PtAlIn (P4/mmm)

PtAlIn was modelled from PtIn2 (Fm-3m) by making a 2 + 2 superlattice of In and Al (001) planes.

The geometry is from r2SCAN (our DFT code, 500 eV cutoff) under symmetry constraints. Values from PBEsol (our DFT code), the machine-learned potential SevenNet-l3i5 and MS-B86bl (VASP) follow a separate relaxation.

Computing times, on virtual CPUs of a shared AMD EPYC server
Method | k-points | One run
r2SCAN (our DFT code) | 8×8×3 | 70 s on 1 CPU
PBEsol (our DFT code) | 8×8×3 | 32 s on 1 CPU
MS-B86bl (VASP) | 8×8×3 | not given
HSE06 (our DFT code) | 8×8×3 | 66 s on 8 CPUs
SevenNet-l3i5 | n/a | under 1 s on 1 CPU
One run is the wall time to compute the 12-atom cell from scratch, at fixed geometry with those k-points, plus any analysis of its bands, orbitals and charges, which differs between methods.

r2SCAN: This metal's shear constants change too much with the k-mesh or smearing to give. MS-B86bl is a meta-GGA “made simple”, meant for molecules on metals. The density of states is a broadened average over interpolated bands, and can be 20% or more from the value at the Fermi level itself.

The crystal is tetragonal (P4/mmm). Its primitive cell in POSCAR format:
PtAlIn
1.0
0 -4.3291 0
-4.3291 0 0
0 0 -12.4624
Al In Pt
4 4 4
Direct
0 0.5 0.8643
0.5 0 0.6357
0.5 0 0.8643
0 0.5 0.6357
0 0.5 0.3859
0.5 0 0.1142
0.5 0 0.3859
0 0.5 0.1142
0 0 0.9705
0 0 0.5295
0.5 0.5 0.25
0.5 0.5 0.75

At 0 K, PBEsol finds no imaginary vibration at the zone centre.

Property | Method and value
Formation energy (eV/atom) | r2SCAN gives −0.771, PBEsol gives −0.664, SevenNet-l3i5 gives −0.710, MS-B86bl gives −0.706
Volume per atom (Å³) | r2SCAN gives 19.46, PBEsol gives 19.27, SevenNet-l3i5 gives 19.91, MS-B86bl gives 19.49
Bulk modulus (GPa) | r2SCAN gives 123, PBEsol gives 122, SevenNet-l3i5 gives 107
Density of states within 0.4 eV of E_F (states/eV per atom) | r2SCAN gives 0.36, PBEsol gives 0.38, MS-B86bl gives 0.37

It has no band gap in r2SCAN, and the states at the Fermi level are mainly In p and Al p. It has none in HSE06 either.